Relaxed structures: MoPt3

In MoPt3, every Pt atom was replaced by Fe, Ni or Pd. Each began in the structure of MoPt3, and the atoms and the lattice relaxed within its symmetry.

MoPt3 (I4/mmm), relaxed in PBEsol (our DFT code):
{"group": "I4/mmm", "cell": {"a": 3.864, "c": 7.996}, "sites": [["Mo", "2a", 0, 0, 0], ["Pt", "2b", 0, 0, 0.5], ["Pt", "4d", 0, 0.5, 0.25]]}

MoFe3 (I4/mmm), spin-polarized, relaxed in r2SCAN (our DFT code) (doubtful):
{"group": "I4/mmm", "cell": {"a": 3.505, "c": 8.208}, "sites": [["Fe", "2b", 0, 0, 0.5], ["Fe", "4d", 0, 0.5, 0.25], ["Mo", "2a", 0, 0, 0]]}

MoFe3 (I4/mmm), spin-polarized, relaxed in SCAN+rVV10 (VASP) (doubtful):
{"group": "I4/mmm", "cell": {"a": 3.497, "c": 8.096}, "sites": [["Fe", "2b", 0, 0, 0.5], ["Fe", "4d", 0, 0.5, 0.25], ["Mo", "2a", 0, 0, 0]]}

MoNi3 (I4/mmm), relaxed in PBEsol (our DFT code):
{"group": "I4/mmm", "cell": {"a": 3.536, "c": 7.324}, "sites": [["Mo", "2a", 0, 0, 0], ["Ni", "2b", 0, 0, 0.5], ["Ni", "4d", 0, 0.5, 0.25]]}

MoNi3 (I4/mmm), relaxed in SCAN+rVV10 (VASP):
{"group": "I4/mmm", "cell": {"a": 3.522, "c": 7.336}, "sites": [["Mo", "2a", 0, 0, 0], ["Ni", "2b", 0, 0, 0.5], ["Ni", "4d", 0, 0.5, 0.25]]}

MoNi3 (I4/mmm), relaxed in HSE06 (our DFT code):
{"group": "I4/mmm", "cell": {"a": 3.517, "c": 7.39}, "sites": [["Mo", "2a", 0, 0, 0], ["Ni", "2b", 0, 0, 0.5], ["Ni", "4d", 0, 0.5, 0.25]]}

MoPd3 (I4/mmm), relaxed in AM05 (VASP):
{"group": "I4/mmm", "cell": {"a": 3.822, "c": 7.904}, "sites": [["Mo", "2a", 0, 0, 0], ["Pd", "2b", 0, 0, 0.5], ["Pd", "4d", 0, 0.5, 0.25]]}

MoPd3 (I4/mmm), relaxed in SCAN+rVV10 (VASP):
{"group": "I4/mmm", "cell": {"a": 3.829, "c": 7.942}, "sites": [["Mo", "2a", 0, 0, 0], ["Pd", "2b", 0, 0, 0.5], ["Pd", "4d", 0, 0.5, 0.25]]}

MoPd3 (I4/mmm), relaxed in HSE06 (our DFT code):
{"group": "I4/mmm", "cell": {"a": 3.824, "c": 7.998}, "sites": [["Mo", "2a", 0, 0, 0], ["Pd", "2b", 0, 0, 0.5], ["Pd", "4d", 0, 0.5, 0.25]]}

MoNi3 (I4/mmm), held on the lattice of MoPt3, spin-polarized, relaxed in PBEsol (our DFT code):
{"group": "I4/mmm", "cell": {"a": 3.864, "c": 7.996}, "sites": [["Mo", "2a", 0, 0, 0], ["Ni", "2b", 0, 0, 0.5], ["Ni", "4d", 0, 0.5, 0.25]]}

MoNi3 (I4/mmm), held on the lattice of MoPt3, spin-polarized, relaxed in r2SCAN (our DFT code):
{"group": "I4/mmm", "cell": {"a": 3.879, "c": 8.062}, "sites": [["Mo", "2a", 0, 0, 0], ["Ni", "2b", 0, 0, 0.5], ["Ni", "4d", 0, 0.5, 0.25]]}

MoNi3 (I4/mmm), held on the lattice of MoPt3, spin-polarized, relaxed in SCAN+rVV10 (VASP):
{"group": "I4/mmm", "cell": {"a": 3.833, "c": 7.986}, "sites": [["Mo", "2a", 0, 0, 0], ["Ni", "2b", 0, 0, 0.5], ["Ni", "4d", 0, 0.5, 0.25]]}
